Relaxed structures: SrNbO2S

In SrNbO2S, every Sr atom was replaced by Ca or Ba. Each began in the structure of SrNbO2S, and the atoms and the lattice relaxed within its symmetry.

SrNbO2S (P4/mmm), unstable to distortion according to a learned potential, relaxed in LDA (VASP):
{"group": "P4/mmm", "cell": {"a": 4.011, "c": 4.853}, "sites": [["Nb", "1d", 0.5, 0.5, 0.5], ["O", "2e", 0, 0.5, 0.5], ["S", "1c", 0.5, 0.5, 0], ["Sr", "1a", 0, 0, 0]]}

CaNbO2S (P4/mmm), held on the lattice of SrNbO2S, relaxed in LDA (VASP):
{"group": "P4/mmm", "cell": {"a": 4.011, "c": 4.853}, "sites": [["Ca", "1a", 0, 0, 0], ["Nb", "1d", 0.5, 0.5, 0.5], ["O", "2e", 0, 0.5, 0.5], ["S", "1c", 0.5, 0.5, 0]]}
